Relaxed structures: CdRhF6

One point defect at a time was put into CdRhF6: Rh vacancy; Cd vacancy; Rh interstitial. The perfect cell has 32 atoms. Its lattice was held, and the atoms relaxed.

CdRhF6 (R-3), spin-polarized, relaxed in r2SCAN+rVV10:
{"group": "R-3", "cell": {"a": 5.03, "c": 14.406}, "sites": [["Cd", "3a", 0, 0, 0], ["F", "18f", 0.0157, 0.3697, 0.0886], ["Rh", "3b", 0, 0, 0.5]]}

A neutral Rh vacancy in CdRhF6 (R-3), 32-atom cell, spin-polarized, relaxed in r2SCAN:
{"group": "R-3", "cell": {"a": 10.249, "c": 14.444}, "sites": [["Cd", "3a", 0, 0, 0], ["Cd", "9e", 0, 0.5, 0], ["F", "18f", 0.0092, 0.657, 0.5707], ["F", "18f", 0.0156, 0.191, 0.5986], ["F", "18f", 0.0173, 0.1873, 0.9137], ["F", "18f", 0.0231, 0.847, 0.7601], ["Rh", "9d", 0, 0.5, 0.5]]}

A neutral Rh vacancy in CdRhF6 (R-3), 32-atom cell, spin-polarized, relaxed in PBEsol:
{"group": "R-3", "cell": {"a": 10.328, "c": 14.344}, "sites": [["Cd", "3a", 0, 0, 0], ["Cd", "9e", 0, 0.5, 0], ["F", "18f", 0.0057, 0.682, 0.8984], ["F", "18f", 0.0158, 0.1979, 0.5988], ["F", "18f", 0.0223, 0.1893, 0.9155], ["F", "18f", 0.0316, 0.8541, 0.7568], ["Rh", "9d", 0, 0.5, 0.5]]}

A neutral Rh vacancy in CdRhF6 (R-3), 32-atom cell, spin-polarized, relaxed in r2SCAN+rVV10:
{"group": "R-3", "cell": {"a": 10.06, "c": 14.406}, "sites": [["Cd", "3a", 0, 0, 0], ["Cd", "9e", 0, 0.5, 0], ["F", "18f", 0.0069, 0.6879, 0.9069], ["F", "18f", 0.0104, 0.1868, 0.9129], ["F", "18f", 0.0153, 0.1831, 0.5977], ["F", "18f", 0.0204, 0.8486, 0.7608], ["Rh", "9d", 0, 0.5, 0.5]]}

A neutral Cd vacancy in CdRhF6 (R-3), 32-atom cell, spin-polarized, relaxed in r2SCAN:
{"group": "R-3", "cell": {"a": 10.249, "c": 14.444}, "sites": [["Cd", "9e", 0, 0.5, 0], ["F", "18f", 0.0016, 0.6552, 0.574], ["F", "18f", 0.0042, 0.1533, 0.5779], ["F", "18f", 0.0183, 0.8385, 0.7543], ["F", "18f", 0.022, 0.1898, 0.9078], ["Rh", "3b", 0, 0, 0.5], ["Rh", "9d", 0, 0.5, 0.5]]}

A neutral Cd vacancy in CdRhF6 (R-3), 32-atom cell, spin-polarized, relaxed in PBEsol:
{"group": "R-3", "cell": {"a": 10.328, "c": 14.344}, "sites": [["Cd", "9e", 0, 0.5, 0], ["F", "18f", 0.0003, 0.3466, 0.4255], ["F", "18f", 0.0016, 0.1512, 0.5778], ["F", "18f", 0.0185, 0.8367, 0.7543], ["F", "18f", 0.0238, 0.19, 0.9084], ["Rh", "3b", 0, 0, 0.5], ["Rh", "9d", 0, 0.5, 0.5]]}

A neutral Cd vacancy in CdRhF6 (R-3), 32-atom cell, spin-polarized, relaxed in r2SCAN+rVV10:
{"group": "R-3", "cell": {"a": 10.06, "c": 14.406}, "sites": [["Cd", "9e", 0, 0.5, 0], ["F", "18f", 0.0054, 0.6784, 0.9063], ["F", "18f", 0.0102, 0.1586, 0.5782], ["F", "18f", 0.0186, 0.1891, 0.9088], ["F", "18f", 0.0194, 0.8446, 0.7539], ["Rh", "3b", 0, 0, 0.5], ["Rh", "9d", 0, 0.5, 0.5]]}

A neutral Rh interstitial in CdRhF6 (R-3), 32-atom cell, spin-polarized, relaxed in r2SCAN:
{"group": "R3", "cell": {"a": 10.249, "c": 14.444}, "sites": [["Cd", "3a", 0, 0, 0.6011], ["Cd", "9b", 0.0162, 0.4934, 0.492], ["F", "9b", 0.0038, 0.3613, 0.9185], ["F", "9b", 0.0047, 0.1541, 0.0776], ["F", "9b", 0.0061, 0.6706, 0.7426], ["F", "9b", 0.0255, 0.1718, 0.4171], ["F", "9b", 0.1318, 0.6699, 0.2429], ["F", "9b", 0.1512, 0.1475, 0.9175], ["F", "9b", 0.164, 0.0235, 0.7284], ["F", "9b", 0.1667, 0.1516, 0.2632], ["Rh", "3a", 0, 0, 0.3423], ["Rh", "3a", 0, 0, 0.9988], ["Rh", "9b", 0.0042, 0.5183, 0.9977]]}

A neutral Rh interstitial in CdRhF6 (R-3), 32-atom cell, spin-polarized, relaxed in PBEsol:
{"group": "R3", "cell": {"a": 10.328, "c": 14.344}, "sites": [["Cd", "3a", 0, 0, 0.6084], ["Cd", "9b", 0.0133, 0.4943, 0.4913], ["F", "9b", 0.0009, 0.8505, 0.9165], ["F", "9b", 0.001, 0.6692, 0.7429], ["F", "9b", 0.0011, 0.1519, 0.077], ["F", "9b", 0.0065, 0.3622, 0.9183], ["F", "9b", 0.0247, 0.171, 0.4157], ["F", "9b", 0.1371, 0.6747, 0.2439], ["F", "9b", 0.1646, 0.153, 0.2633], ["F", "9b", 0.1676, 0.0243, 0.7293], ["Rh", "3a", 0, 0, 0.3416], ["Rh", "3a", 0, 0, 0.9974], ["Rh", "9b", 0.0058, 0.5165, 0.9977]]}

A neutral Rh interstitial in CdRhF6 (R-3), 32-atom cell, spin-polarized, relaxed in r2SCAN+rVV10:
{"group": "R3", "cell": {"a": 10.06, "c": 14.406}, "sites": [["Cd", "3a", 0, 0, 0.59], ["Cd", "9b", 0.0206, 0.4932, 0.4925], ["F", "9b", 0.0026, 0.7939, 0.5745], ["F", "9b", 0.0106, 0.1593, 0.0794], ["F", "9b", 0.0107, 0.6685, 0.7423], ["F", "9b", 0.0257, 0.1739, 0.4194], ["F", "9b", 0.0266, 0.3364, 0.2524], ["F", "9b", 0.1556, 0.1446, 0.9183], ["F", "9b", 0.1595, 0.0245, 0.7282], ["F", "9b", 0.168, 0.15, 0.2623], ["Rh", "3a", 0, 0, 0.0007], ["Rh", "3a", 0, 0, 0.3433], ["Rh", "9b", 0.0027, 0.5202, 0.9977]]}
